Relaxed structures: MgCN2

A uniaxial stress strained MgCN2 along [11-20]. Positive strain is tensile. The atoms and the rest of the lattice relaxed, so that the only stress is the imposed one.

MgCN2 (R-3m), relaxed in MS1 (VASP):
{"group": "R-3m", "cell": {"a": 3.276, "c": 14.134}, "sites": [["C", "3b", 0, 0, 0.5], ["Mg", "3a", 0, 0, 0], ["N", "6c", 0, 0, 0.4132]]}

MgCN2 (R-3m), -1% uniaxial strain along [11-20], relaxed in r2SCAN (VASP):
{"group": "C2/m", "cell": {"a": 5.656, "b": 3.223, "c": 5.099, "beta": 112.44}, "sites": [["C", "2d", 0, 0.5, 0.5], ["Mg", "2a", 0, 0, 0], ["N", "4i", 0.0838, 0.5, 0.7599]]}

MgCN2 (R-3m), -1% uniaxial strain along [11-20], relaxed in PBEsol (VASP):
{"group": "C2/m", "cell": {"a": 5.656, "b": 3.223, "c": 5.118, "beta": 112.73}, "sites": [["C", "2d", 0, 0.5, 0.5], ["Mg", "2a", 0, 0, 0], ["N", "4i", 0.0825, 0.5, 0.7604]]}

MgCN2 (R-3m), -1% uniaxial strain along [11-20], relaxed in MS1 (VASP):
{"group": "C2/m", "cell": {"a": 5.691, "b": 3.243, "c": 5.098, "beta": 112.33}, "sites": [["C", "2d", 0, 0.5, 0.5], ["Mg", "2a", 0, 0, 0], ["N", "4i", 0.0848, 0.5, 0.76]]}

MgCN2 (R-3m), -1% uniaxial strain along [11-20], relaxed in LDA (SIESTA):
{"group": "C2/m", "cell": {"a": 5.591, "b": 3.182, "c": 5.194, "beta": 114.67}, "sites": [["C", "2d", 0, 0.5, 0.5], ["Mg", "2a", 0, 0, 0], ["N", "4i", 0.0722, 0.5, 0.7612]]}

MgCN2 (R-3m), -2% uniaxial strain along [11-20], relaxed in r2SCAN (VASP):
{"group": "C2/m", "cell": {"a": 5.671, "b": 3.19, "c": 5.123, "beta": 112.99}, "sites": [["C", "2d", 0, 0.5, 0.5], ["Mg", "2a", 0, 0, 0], ["N", "4i", 0.0814, 0.5, 0.7594]]}

MgCN2 (R-3m), -2% uniaxial strain along [11-20], relaxed in PBEsol (VASP):
{"group": "C2/m", "cell": {"a": 5.673, "b": 3.19, "c": 5.145, "beta": 113.34}, "sites": [["C", "2d", 0, 0.5, 0.5], ["Mg", "2a", 0, 0, 0], ["N", "4i", 0.0798, 0.5, 0.7599]]}

MgCN2 (R-3m), -2% uniaxial strain along [11-20], relaxed in MS1 (VASP):
{"group": "C2/m", "cell": {"a": 5.707, "b": 3.21, "c": 5.114, "beta": 112.63}, "sites": [["C", "2d", 0, 0.5, 0.5], ["Mg", "2a", 0, 0, 0], ["N", "4i", 0.0835, 0.5, 0.7596]]}

MgCN2 (R-3m), -2% uniaxial strain along [11-20], relaxed in LDA (SIESTA):
{"group": "C2/m", "cell": {"a": 5.605, "b": 3.15, "c": 5.216, "beta": 115.19}, "sites": [["C", "2d", 0, 0.5, 0.5], ["Mg", "2a", 0, 0, 0], ["N", "4i", 0.07, 0.5, 0.7604]]}

MgCN2 (R-3m), -3% uniaxial strain along [11-20], relaxed in r2SCAN (VASP):
{"group": "C2/m", "cell": {"a": 5.687, "b": 3.158, "c": 5.143, "beta": 113.39}, "sites": [["C", "2d", 0, 0.5, 0.5], ["Mg", "2a", 0, 0, 0], ["N", "4i", 0.0798, 0.5, 0.759]]}

MgCN2 (R-3m), -3% uniaxial strain along [11-20], relaxed in PBEsol (VASP):
{"group": "C2/m", "cell": {"a": 5.688, "b": 3.158, "c": 5.169, "beta": 113.87}, "sites": [["C", "2d", 0, 0.5, 0.5], ["Mg", "2a", 0, 0, 0], ["N", "4i", 0.0776, 0.5, 0.7593]]}

MgCN2 (R-3m), -3% uniaxial strain along [11-20], relaxed in MS1 (VASP):
{"group": "C2/m", "cell": {"a": 5.722, "b": 3.178, "c": 5.13, "beta": 112.91}, "sites": [["C", "2d", 0, 0.5, 0.5], ["Mg", "2a", 0, 0, 0], ["N", "4i", 0.0824, 0.5, 0.7592]]}

MgCN2 (R-3m), -3% uniaxial strain along [11-20], relaxed in LDA (SIESTA):
{"group": "C2/m", "cell": {"a": 5.62, "b": 3.118, "c": 5.235, "beta": 115.59}, "sites": [["C", "2d", 0, 0.5, 0.5], ["Mg", "2a", 0, 0, 0], ["N", "4i", 0.0685, 0.5, 0.7597]]}

MgCN2 (R-3m), -3% uniaxial strain along [11-20], other dimensions held, relaxed in r2SCAN (VASP):
{"group": "C2/m", "cell": {"a": 5.639, "b": 3.158, "c": 5.07, "beta": 111.76}, "sites": [["C", "2d", 0, 0.5, 0.5], ["Mg", "2a", 0, 0, 0], ["N", "4i", 0.0873, 0.5, 0.7598]]}

MgCN2 (R-3m), -3% uniaxial strain along [11-20], other dimensions held, relaxed in PBEsol (VASP):
{"group": "C2/m", "cell": {"a": 5.638, "b": 3.158, "c": 5.078, "beta": 111.72}, "sites": [["C", "2d", 0, 0.5, 0.5], ["Mg", "2a", 0, 0, 0], ["N", "4i", 0.0877, 0.5, 0.7604]]}

MgCN2 (R-3m), -3% uniaxial strain along [11-20], other dimensions held, relaxed in MS1 (VASP):
{"group": "C2/m", "cell": {"a": 5.674, "b": 3.178, "c": 5.077, "beta": 111.87}, "sites": [["C", "2d", 0, 0.5, 0.5], ["Mg", "2a", 0, 0, 0], ["N", "4i", 0.0871, 0.5, 0.7598]]}

MgCN2 (R-3m), -3% uniaxial strain along [11-20], other dimensions held, relaxed in LDA (SIESTA):
{"group": "C2/m", "cell": {"a": 5.568, "b": 3.118, "c": 5.084, "beta": 111.41}, "sites": [["C", "2d", 0, 0.5, 0.5], ["Mg", "2a", 0, 0, 0], ["N", "4i", 0.089, 0.5, 0.7622]]}
